Relaxed structures: TaNbO5

In TaNbO5, every Nb atom was replaced by V or Sb. Each began in the structure of TaNbO5, and the atoms and the lattice relaxed within its symmetry.

TaVO5 (I4mm), unstable to distortion according to a learned potential, relaxed in PBE (Quantum ESPRESSO):
{"group": "I4mm", "cell": {"a": 5.134, "c": 9.206}, "sites": [["O", "2a", 0, 0, 0.0076], ["O", "8c", 0.2424, 0.2424, 0.2476], ["Ta", "2a", 0, 0, 0.8023], ["V", "2a", 0, 0, 0.1997]]}

TaSbO5 (I4mm), unstable to distortion according to a learned potential, relaxed in PBE (Quantum ESPRESSO):
{"group": "I4mm", "cell": {"a": 5.337, "c": 9.314}, "sites": [["O", "2a", 0, 0, 0.9989], ["O", "8c", 0.2488, 0.2488, 0.7488], ["Sb", "2a", 0, 0, 0.2073], ["Ta", "2a", 0, 0, 0.7984]]}
